Crystal record: Ni6AlSn6 (P6/mmm)

The starting structure is that of MgMn6Sn6 (P6/mmm), with Mn replaced by Ni, and Mg replaced by Al.

VASP relaxed the atoms and the lattice in PBE, with PBE PAW potentials (Al, Ni_pv, Sn_d), a 520 eV cutoff, Gaussian smearing of 0.1 eV and 6×6×3 k-points along the computed cell's own vectors. The spins are collinear and spin–orbit coupling is left out, so no moment has an orbital part. An atom's moment is the part within a sphere round it, so the atoms' moments needn't add up to the cell's.

Computing times, on virtual CPUs of a shared Intel Xeon server
Method | k-points | Work | Runs | Total CPU time
PBE (VASP) | 6×6×3 | 1 cell of 13 atoms, relaxed | 6 | 4.6 h
A total includes any relaxation, mostly from another method's geometry, and further runs for band edges, spin states, other properties or references, whose cells and meshes can differ.

A machine-learned potential finds that the relaxed structure, once disturbed, distorts and gains about 24 meV per atom or more. The PBE formation energy is against the pure elements, each relaxed by the same method, and has no fitted corrections. In a test on known compounds, such values lay typically 0.05 eV per atom from measured enthalpies, and over 0.18 in one case of ten. It doesn't show whether the crystal is stable against other compounds.

The crystal is hexagonal, P6/mmm (No. 191), with a = 5.375 Å, c = 8.672 Å. These and the sites are of the conventional cell, and the computed one has 13 atoms.

Element | Site | Position | Spin moment in PBE (μB)
Al | 1a | 0, 0, 0 | 0.00
Ni | 6i | 0, 1/2, 0.2507 | 0.00
Sn | 2e | 0, 0, 0.3220 | 0.00
Sn | 2c | 1/3, 2/3, 0 | 0.00
Sn | 2d | 1/3, 2/3, 1/2 | 0.00

Property | Method and value
Net spin moment of the 13-atom cell | PBE gives 0.00 μB
Formation energy | PBE gives −0.112 eV/atom
Volume | PBE gives 16.69 Å³ per atom

In PBE the state given has no atom with a moment of 0.1 μB or more, and no gap or one of under 0.1 eV. Its spins started with sizes of 1.5 μB on Ni. The crystal was first relaxed from a start with parallel spins, and two other patterns of signs were then tried at that geometry. Both ended with much the same moments as the first. An order that wasn't tried may lie lower. The relaxation kept the symmetry of the atoms and their starting spins. Any distortions of under 0.02 Å were then averaged out.